Computed properties of Cr3Mo3Ge2 (R-3)

This crystal was modelled from Cr3Ge (Pm-3n) by making a 2 + 2 superlattice of Cr and Mo (111) planes.

Our DFT code relaxed the cell in r2SCAN, with our DFT code's soft PAW datasets, plane waves to 500 eV, Gaussian smearing of 0.1 eV. A copy was also relaxed with the hybrid HSE06 (our DFT code), PBEsol (our DFT code) and the machine-learned potential SevenNet-0.

Computing times, on virtual CPUs of a shared AMD EPYC server
Method | k-points | One run
r2SCAN (our DFT code) | 6×6×6 | 96 s on 1 CPU
r2SCAN (VASP) | 6×6×6 | not given
PBEsol (our DFT code) | 6×6×6 | 61 s on 1 CPU
r2SCAN+rVV10 (our DFT code) | 6×6×6 | 39 s on 2 CPUs
HSE06 (our DFT code) | 6×6×6 | 76 s on 12 CPUs
SevenNet-0 | n/a | under 1 s on 1 CPU
One run is the wall time to compute the 16-atom cell from scratch, at fixed geometry with those k-points, plus any analysis of its bands, orbitals and charges, which differs between methods.

The properties listed below are for a state with no moment on Cr. HSE06 tends to make a metal's bands too wide and its moments too large, so a GGA is often nearer to measurement. The density of states is a broadened average over interpolated bands, and can be 20% or more from the value at the Fermi level itself.

{"space_group": "R-3 (No. 148, hexagonal axes)", "abc_angstrom": [6.742, 6.742, 16.427], "angles": [90, 90, 120], "sites": [["Mo", "18f", 0.2494, 0.2541, 0.123], ["Cr", "18f", 0.0798, 0.4199, 0.0398], ["Ge", "3a", 0, 0, 0], ["Ge", "3b", 0, 0, 0.5], ["Ge", "6c", 0, 0, 0.2561]]}

Property | Method and value
Formation energy (eV/atom) | r2SCAN gives 0.011, HSE06 gives 0.312, PBEsol gives −0.144, SevenNet-0 gives −0.214
Volume per atom (Å³) | r2SCAN gives 13.47, HSE06 gives 13.25, PBEsol gives 13.28, SevenNet-0 gives 13.82
Bulk modulus (GPa) | PBEsol gives 252, SevenNet-0 gives 202
Density of states within 0.4 eV of E_F (states/eV per atom) | r2SCAN gives 0.64, HSE06 gives 0.48, PBEsol gives 0.67
Shear modulus (GPa) | PBEsol gives 130, SevenNet-0 gives 54
Debye temperature from elasticity (K) | PBEsol gives 527, SevenNet-0 gives 347

It has no band gap in r2SCAN, and the states at the Fermi level are mainly Cr d and Mo d. It has none in HSE06 either.

At 0 K, PBEsol finds no imaginary vibration at the zone centre.